Relaxed structures: Sn2GeSiO8

In Sn2GeSiO8, one Sn atom in 4 was replaced by Al or Bi. All runs used one cell of 24 atoms, in which the atoms and the lattice relaxed.

Al substituting for Sn in Sn2GeSiO8 (Cmmm), 1 in 4, relaxed in PBEsol (VASP):
24
Lattice="0 -6.2937 0 -6.4577 0 0 -3.2289 -3.1468 -5.9154" pbc="T T T"
Si -6.458 -6.294 -5.895
Si -3.229 -3.147 -5.893
O -3.229 -7.635 -5.789
O -3.229 -4.952 -5.789
O -7.669 -6.294 -4.521
O -5.247 -6.294 -4.521
Al -3.229 -6.294 -4.455
O -8.512 -3.147 -4.514
Sn -6.458 -3.147 -4.46
O -4.404 -3.147 -4.514
O -3.229 -7.57 -3.08
O -3.229 -5.017 -3.08
Ge -6.458 -6.294 -2.992
Ge -3.229 -3.147 -2.977
O -6.458 -4.456 -2.932
O -6.458 -1.838 -2.932
Sn -3.229 -6.294 -1.533
O -5.301 -6.294 -1.385
O -1.156 -6.294 -1.385
Sn -6.458 -3.147 -1.372
O -4.387 -3.147 -1.42
O -2.071 -3.147 -1.42
O -3.229 -4.915 -0.02
O -3.229 -1.379 -0.02

Bi substituting for Sn in Sn2GeSiO8 (Cmmm), 1 in 4, spin-polarized, relaxed in PBEsol (VASP):
24
Lattice="0 -6.4302 0 -6.5658 0 0 -3.2829 -3.2151 -6.102" pbc="T T T"
O -6.566 -8.245 -6.09
O -6.566 -4.615 -6.09
O -8.676 -3.215 -4.654
O -4.455 -3.215 -4.654
O -7.682 -6.43 -4.648
O -5.45 -6.43 -4.648
Bi -3.283 -6.43 -4.607
Sn -6.566 -3.215 -4.603
O -6.566 -4.546 -3.061
O -6.566 -1.884 -3.061
O -3.283 -7.819 -2.956
Ge -6.566 -6.43 -3.024
O -3.283 -5.042 -2.956
Ge -3.283 -3.215 -3.032
O -5.378 -6.43 -1.491
Sn -3.283 -6.43 -1.465
O -1.188 -6.43 -1.491
Sn -6.566 -3.215 -1.526
O -4.47 -3.215 -1.41
O -2.096 -3.215 -1.41
O -6.566 -4.683 -0.099
O -6.566 -1.747 -0.099
Si -6.566 -6.43 -0.025
Si -3.283 -3.215 -0.023
